Relaxed structures: Ca3Ta2O3S4

In Ca3Ta2O3S4, every S atom was replaced by Se or Te. Each began in the structure of Ca3Ta2O3S4, and the atoms and the lattice relaxed within its symmetry.

Ca3Ta2O3S4 (P63), relaxed in PBEsol (our DFT code):
{"group": "P6_3", "cell": {"a": 9.544, "c": 5.508}, "sites": [["Ca", "6c", 0.0579, 0.3749, 0.0205], ["O", "6c", 0.1233, 0.5808, 0.7314], ["S", "2b", "1/3", "2/3", 0.2043], ["S", "6c", 0.0399, 0.2397, 0.5254], ["Ta", "2a", 0, 0, 0.2763], ["Ta", "2b", "1/3", "2/3", 0.6244]]}

Ca3Ta2O3S4 (P63), relaxed in OFR2 (VASP):
{"group": "P6_3", "cell": {"a": 9.557, "c": 5.517}, "sites": [["Ca", "6c", 0.059, 0.3751, 0.0209], ["O", "6c", 0.123, 0.5808, 0.7317], ["S", "2b", "1/3", "2/3", 0.2043], ["S", "6c", 0.0404, 0.2408, 0.5251], ["Ta", "2a", 0, 0, 0.276], ["Ta", "2b", "1/3", "2/3", 0.6235]]}

Ca3Ta2O3S4 (P63), relaxed in HSE12s (our DFT code):
{"group": "P6_3", "cell": {"a": 9.661, "c": 5.534}, "sites": [["Ca", "6c", 0.0552, 0.3755, 0.0226], ["O", "6c", 0.1266, 0.5798, 0.7289], ["S", "2b", "1/3", "2/3", 0.2076], ["S", "6c", 0.038, 0.2365, 0.5245], ["Ta", "2a", 0, 0, 0.2756], ["Ta", "2b", "1/3", "2/3", 0.626]]}

Ca3Ta2O3Se4 (P63), relaxed in r2SCAN (our DFT code):
{"group": "P6_3", "cell": {"a": 9.878, "c": 5.734}, "sites": [["Ca", "6c", 0.0447, 0.3762, 0.0165], ["O", "6c", 0.1286, 0.5795, 0.7332], ["Se", "2b", "1/3", "2/3", 0.2113], ["Se", "6c", 0.0322, 0.2429, 0.5221], ["Ta", "2a", 0, 0, 0.2731], ["Ta", "2b", "1/3", "2/3", 0.6376]]}

Ca3Ta2O3Se4 (P63), relaxed in HSE06 (our DFT code):
{"group": "P6_3", "cell": {"a": 9.915, "c": 5.717}, "sites": [["Ca", "6c", 0.0437, 0.3757, 0.0176], ["O", "6c", 0.1294, 0.5785, 0.7322], ["Se", "2b", "1/3", "2/3", 0.211], ["Se", "6c", 0.0316, 0.2413, 0.5218], ["Ta", "2a", 0, 0, 0.2726], ["Ta", "2b", "1/3", "2/3", 0.6389]]}

Ca3Ta2O3Se4 (P63), relaxed in HSE12s (our DFT code):
{"group": "P6_3", "cell": {"a": 9.898, "c": 5.716}, "sites": [["Ca", "6c", 0.0433, 0.3765, 0.0174], ["O", "6c", 0.1298, 0.5785, 0.7324], ["Se", "2b", "1/3", "2/3", 0.2118], ["Se", "6c", 0.0315, 0.241, 0.5215], ["Ta", "2a", 0, 0, 0.2724], ["Ta", "2b", "1/3", "2/3", 0.6393]]}

Ca3Ta2O3Te4 (P63), relaxed in OFR2 (VASP):
{"group": "P6_3", "cell": {"a": 10.181, "c": 6.028}, "sites": [["Ca", "6c", 0.0262, 0.3787, 0.0078], ["O", "6c", 0.1312, 0.5767, 0.7417], ["Ta", "2a", 0, 0, 0.2655], ["Ta", "2b", "1/3", "2/3", 0.6602], ["Te", "2b", "1/3", "2/3", 0.2199], ["Te", "6c", 0.0217, 0.2481, 0.5143]]}

Ca3Ta2O3Te4 (P63), relaxed in r2SCAN (our DFT code):
{"group": "P6_3", "cell": {"a": 10.28, "c": 6.094}, "sites": [["Ca", "6c", 0.0249, 0.3802, 0.0068], ["O", "6c", 0.134, 0.5776, 0.7407], ["Ta", "2a", 0, 0, 0.266], ["Ta", "2b", "1/3", "2/3", 0.661], ["Te", "2b", "1/3", "2/3", 0.2236], ["Te", "6c", 0.0208, 0.2459, 0.5147]]}

Ca3Ta2O3Te4 (P63), relaxed in HSE06 (our DFT code):
{"group": "P6_3", "cell": {"a": 10.301, "c": 6.066}, "sites": [["Ca", "6c", 0.0249, 0.3797, 0.0079], ["O", "6c", 0.1345, 0.5769, 0.7403], ["Ta", "2a", 0, 0, 0.2648], ["Ta", "2b", "1/3", "2/3", 0.6629], ["Te", "2b", "1/3", "2/3", 0.2235], ["Te", "6c", 0.0212, 0.2451, 0.5137]]}

Ca3Ta2O3Te4 (P63), relaxed in HSE12s (our DFT code):
{"group": "P6_3", "cell": {"a": 10.29, "c": 6.067}, "sites": [["Ca", "6c", 0.0247, 0.381, 0.0077], ["O", "6c", 0.135, 0.577, 0.7405], ["Ta", "2a", 0, 0, 0.2647], ["Ta", "2b", "1/3", "2/3", 0.6632], ["Te", "2b", "1/3", "2/3", 0.224], ["Te", "6c", 0.0213, 0.245, 0.5136]]}

Ca3Ta2O3Se4 (P63), held on the lattice of Ca3Ta2O3S4, relaxed in PBEsol (our DFT code):
{"group": "P6_3", "cell": {"a": 9.544, "c": 5.508}, "sites": [["Ca", "6c", 0.0481, 0.3739, 0.016], ["O", "6c", 0.122, 0.5797, 0.7376], ["Se", "2b", "1/3", "2/3", 0.2014], ["Se", "6c", 0.0353, 0.2511, 0.5213], ["Ta", "2a", 0, 0, 0.2719], ["Ta", "2b", "1/3", "2/3", 0.6392]]}

Ca3Ta2O3Se4 (P63), held on the lattice of Ca3Ta2O3S4, relaxed in r2SCAN (our DFT code):
{"group": "P6_3", "cell": {"a": 9.64, "c": 5.556}, "sites": [["Ca", "6c", 0.0479, 0.3752, 0.0166], ["O", "6c", 0.1243, 0.5801, 0.7359], ["Se", "2b", "1/3", "2/3", 0.2041], ["Se", "6c", 0.0348, 0.2493, 0.5215], ["Ta", "2a", 0, 0, 0.2723], ["Ta", "2b", "1/3", "2/3", 0.6387]]}

Ca3Ta2O3Se4 (P63), held on the lattice of Ca3Ta2O3S4, relaxed in HSE06 (our DFT code):
{"group": "P6_3", "cell": {"a": 9.681, "c": 5.538}, "sites": [["Ca", "6c", 0.0465, 0.3747, 0.0176], ["O", "6c", 0.125, 0.5789, 0.7345], ["Se", "2b", "1/3", "2/3", 0.2035], ["Se", "6c", 0.0338, 0.2476, 0.5216], ["Ta", "2a", 0, 0, 0.2723], ["Ta", "2b", "1/3", "2/3", 0.6401]]}

Ca3Ta2O3Se4 (P63), held on the lattice of Ca3Ta2O3S4, relaxed in HSE12s (our DFT code):
{"group": "P6_3", "cell": {"a": 9.662, "c": 5.534}, "sites": [["Ca", "6c", 0.0461, 0.3753, 0.0175], ["O", "6c", 0.1254, 0.5789, 0.7346], ["Se", "2b", "1/3", "2/3", 0.2042], ["Se", "6c", 0.0335, 0.2474, 0.5214], ["Ta", "2a", 0, 0, 0.2721], ["Ta", "2b", "1/3", "2/3", 0.6404]]}
